ScVAs2Cl2 (Pm)

ScVAs2Cl2 was modelled from LuVAs2Cl2 (Pm; itself made from HfS2 by substitution) by replacing Lu by Sc.

PBE+D3(BJ): plane-wave DFT (GPAW), gave the structure
r2SCAN+rVV10: meta-GGA DFT (VASP), at the PBE+D3(BJ) geometry

Computing times, on virtual CPUs of a shared server
Method | k-points | One run
PBE+D3(BJ) (GPAW) | 6×11×6 | 4.6 min on 4 CPUs
r2SCAN+rVV10 (VASP) | 6×11×6 | not given
One run is the wall time to compute the 6-atom cell from scratch, at fixed geometry with those k-points, plus any analysis of its bands, orbitals and charges, which differs between methods.

{"space_group": "Pm (No. 6)", "abc_angstrom": [6.032, 3.449, 6.133], "angles": [90, 90.8, 90], "sites": [["Cl", "1a", 0.7543, 0, 0.3525], ["Cl", "1b", 0.724, 0.5, 0.825], ["V", "1b", 0.0409, 0.5, 0.482], ["As", "1b", 0.2624, 0.5, 0.1787], ["As", "1a", 0.2481, 0, 0.6613], ["Sc", "1a", 0.9703, 0, 0.0005]]}

Sc has 3 As at 2.69 and 3 Cl at 2.51 to 2.54 Å; V has 3 As at 2.31 to 2.39 and 2 Cl at 2.56 Å.

Method | Band gap (eV) | Formation energy (eV/atom) | Volume per atom (Å³) | Harmonic-mean electron mass (m_e)
PBE+D3(BJ) | 0.40 | −0.874 | 21.27 | n/a
r2SCAN+rVV10 | 0.50 | n/a | n/a | 5.353

In PBE+D3(BJ) the gap is direct; the valence edge is mainly V d; the conduction edge is mainly V d and As p.